Relaxed structures: ScInN2

A uniaxial stress strained ScInN2 along [0001]. Positive strain is tensile. The atoms and the rest of the lattice relaxed, so that the only stress is the imposed one.

ScInN2 (P-6m2), +1.2% uniaxial strain along [0001], relaxed in PBEsol (VASP):
{"group": "P-6m2", "cell": {"a": 3.711, "c": 4.702}, "sites": [["In", "1b", 0, 0, 0.5], ["N", "1a", 0, 0, 0], ["N", "1d", "1/3", "2/3", 0.5], ["Sc", "1c", "1/3", "2/3", 0]]}

ScInN2 (P-6m2), +2.4% uniaxial strain along [0001], relaxed in PBEsol (VASP):
{"group": "P-6m2", "cell": {"a": 3.7, "c": 4.758}, "sites": [["In", "1b", 0, 0, 0.5], ["N", "1a", 0, 0, 0], ["N", "1d", "1/3", "2/3", 0.5], ["Sc", "1c", "1/3", "2/3", 0]]}

ScInN2 (P-6m2), +3.6% uniaxial strain along [0001], relaxed in PBEsol (VASP):
{"group": "P-6m2", "cell": {"a": 3.69, "c": 4.814}, "sites": [["In", "1b", 0, 0, 0.5], ["N", "1a", 0, 0, 0], ["N", "1d", "1/3", "2/3", 0.5], ["Sc", "1c", "1/3", "2/3", 0]]}

ScInN2 (P-6m2), +3.6% uniaxial strain along [0001], other dimensions held, relaxed in PBEsol (VASP):
{"group": "P-6m2", "cell": {"a": 3.723, "c": 4.814}, "sites": [["In", "1b", 0, 0, 0.5], ["N", "1a", 0, 0, 0], ["N", "1d", "1/3", "2/3", 0.5], ["Sc", "1c", "1/3", "2/3", 0]]}
